Crystal record: Zn6NAsBi2 (Fm-3m)

This crystal was modelled from Mg6NAsBi2 (Fm-3m) by replacing Mg by Zn.

How was it computed?
Structure relaxed by r2SCAN in the program VASP. Relaxed separately: PBEsol (VASP) and the machine-learned potential MACE-MPA-0.

Computing times, on virtual CPUs of a shared Intel Xeon server
Method | k-points | One run
r2SCAN (VASP) | 6×6×6 | not given
r2SCAN (GPAW) | 6×6×6 | 8.3 min on 8 CPUs
PBEsol (VASP) | 6×6×6 | not given
HSE06 (VASP) | 3×3×3 | not given
MACE-MPA-0 | n/a | under 1 s on 1 CPU
One run is the wall time to compute the 10-atom cell from scratch, at fixed geometry with those k-points, plus any analysis of its bands, orbitals and charges, which differs between methods.

A machine-learned potential finds that this structure, once disturbed, distorts and gains at least 145 meV per atom. The density of states is a broadened average over interpolated bands, and can be 20% or more from the value at the Fermi level itself.

Where are the atoms?
Cubic, Fm-3m (No. 225), with a = 9.115 Å
N 4b (0, 0, 1/2)
Zn 24e (0, 0, 0.275)
As 4a (0, 0, 0)
Bi 8c (1/4, 1/4, 1/4)

What does the calculation predict?
Formation energy (eV/atom): r2SCAN gives 0.267, PBEsol gives 0.269, MACE-MPA-0 gives 0.243
Volume per atom (Å³): r2SCAN gives 18.93, PBEsol gives 18.60, MACE-MPA-0 gives 19.20
Density of states at E_F (states/eV per atom): r2SCAN gives 0.34, PBEsol gives 0.45

It has no band gap in r2SCAN, and the states at the Fermi level are mainly Bi p and Zn s.

What is known of its stability?
At 0 K, MACE-MPA-0 finds it unstable, with imaginary vibration at the zone centre (down to 74i cm⁻¹). In r2SCAN it is unstable against its elements.